Relaxed structures: Cs2AuInBr6

In Cs2AuInBr6 at 1.5 GPa, every Au atom was replaced by Li, Cu, Hg or Tl. Each began in the structure of Cs2AuInBr6, and the atoms and the lattice relaxed at 1.5 GPa within its symmetry.

Cs2HgInBr6 (Fm-3m), at 1.5 GPa, relaxed in PBEsol (VASP):
{"group": "Fm-3m", "cell": {"a": 10.966}, "sites": [["Br", "24e", 0, 0, 0.2451], ["Cs", "8c", 0.25, 0.25, 0.25], ["Hg", "4b", 0, 0, 0.5], ["In", "4a", 0, 0, 0]]}

Cs2TlInBr6 (Fm-3m), at 1.5 GPa, relaxed in PBEsol (VASP):
{"group": "Fm-3m", "cell": {"a": 11.231}, "sites": [["Br", "24e", 0, 0, 0.2356], ["Cs", "8c", 0.25, 0.25, 0.25], ["In", "4a", 0, 0, 0], ["Tl", "4b", 0, 0, 0.5]]}
